Relaxed structures: Zn2AsBr

Shear strain was applied to Zn2AsBr between [0001] and [1-100]. The strain is the decrease of the right angle between them, in hundredths of a radian. Indices refer to the conventional cell of the ordered crystal (R3m). Only the atoms relaxed in the strained cells.

Zn2AsBr (R3m), +0.75% shear strain between [0001] and [1-100], relaxed in LDA (doubtful):
{"group": "Cm", "cell": {"a": 7.014, "b": 4.05, "c": 7.005, "beta": 109.07}, "sites": [["As", "2a", 0.3676, 0, 0.0988], ["Br", "2a", 0.3739, 0.5, 0.6267], ["Zn", "2a", 0.027, 0, 0.0766], ["Zn", "2a", 0.4815, 0, 0.4479]]}

Zn2AsBr (R3m), +1.5% shear strain between [0001] and [1-100], relaxed in LDA (doubtful):
{"group": "Cm", "cell": {"a": 7.014, "b": 4.05, "c": 6.988, "beta": 108.69}, "sites": [["As", "2a", 0.3689, 0, 0.0988], ["Br", "2a", 0.3722, 0.5, 0.6267], ["Zn", "2a", 0.0284, 0, 0.0767], ["Zn", "2a", 0.4804, 0, 0.4479]]}

Zn2AsBr (R3m), +2.25% shear strain between [0001] and [1-100], relaxed in LDA (doubtful):
{"group": "Cm", "cell": {"a": 7.015, "b": 4.05, "c": 6.972, "beta": 108.3}, "sites": [["As", "2a", 0.3702, 0, 0.0988], ["Br", "2a", 0.3705, 0.5, 0.6266], ["Zn", "2a", 0.03, 0, 0.0767], ["Zn", "2a", 0.4793, 0, 0.4479]]}
